Relaxed structures: Ru2IrCuAl4

One point defect at a time was put into Ru2IrCuAl4: Al vacancy (next to 4 Cu and 4 Ru); Ir vacancy; Al-on-Ir antisite. The perfect cell has 32 atoms. Its lattice was held, and the atoms relaxed.

Ru2IrCuAl4 (Pmmm), relaxed in PBE (VASP):
{"group": "Pmmm", "cell": {"a": 3.043, "b": 4.205, "c": 8.434}, "sites": [["Al", "1a", 0, 0, 0], ["Al", "1c", 0, 0, 0.5], ["Al", "2r", 0, 0.5, 0.2526], ["Cu", "1f", 0.5, 0.5, 0], ["Ir", "1h", 0.5, 0.5, 0.5], ["Ru", "2s", 0.5, 0, 0.2421]]}

A neutral Al vacancy (next to 4 Cu and 4 Ru) in Ru2IrCuAl4 (Pmmm), 32-atom cell, relaxed in PBE (VASP):
{"group": "Fmmm", "cell": {"a": 8.411, "b": 12.172, "c": 16.867}, "sites": [["Al", "4b", 0, 0, 0.5], ["Al", "8c", 0, 0.25, 0.25], ["Al", "8h", 0, 0.2463, 0.5], ["Al", "8i", 0, 0, 0.2482], ["Al", "16j", 0.25, 0.25, 0.1251], ["Al", "16n", 0.2465, 0, 0.1272], ["Cu", "16o", 0.2379, 0.1164, 0], ["Ir", "16k", 0.25, 0.1256, 0.25], ["Ru", "16m", 0, 0.1235, 0.3791], ["Ru", "16m", 0, 0.1263, 0.1183]]}

A neutral Ir vacancy in Ru2IrCuAl4 (Pmmm), 32-atom cell, relaxed in PBE (VASP):
{"group": "Fmmm", "cell": {"a": 8.411, "b": 12.172, "c": 16.867}, "sites": [["Al", "16k", 0.25, 0.1267, 0.25], ["Al", "16m", 0, 0.1193, 0.1168], ["Al", "16m", 0, 0.126, 0.3765], ["Al", "16o", 0.2435, 0.1212, 0], ["Cu", "8c", 0, 0.25, 0.25], ["Cu", "8i", 0, 0, 0.2461], ["Ir", "4b", 0, 0, 0.5], ["Ir", "8h", 0, 0.2487, 0.5], ["Ru", "16j", 0.25, 0.25, 0.1282], ["Ru", "16n", 0.2474, 0, 0.3699]]}

A neutral Al-on-Ir antisite in Ru2IrCuAl4 (Pmmm), 32-atom cell, relaxed in PBE (VASP):
{"group": "Fmmm", "cell": {"a": 8.411, "b": 12.172, "c": 16.867}, "sites": [["Al", "4a", 0, 0, 0], ["Al", "16k", 0.25, 0.1223, 0.25], ["Al", "16m", 0, 0.1246, 0.376], ["Al", "16m", 0, 0.1285, 0.1282], ["Al", "16o", 0.2415, 0.1295, 0.5], ["Cu", "8c", 0, 0.25, 0.25], ["Cu", "8i", 0, 0, 0.2493], ["Ir", "4b", 0, 0, 0.5], ["Ir", "8h", 0, 0.2425, 0], ["Ru", "16j", 0.25, 0.25, 0.1289], ["Ru", "16n", 0.2449, 0, 0.1243]]}
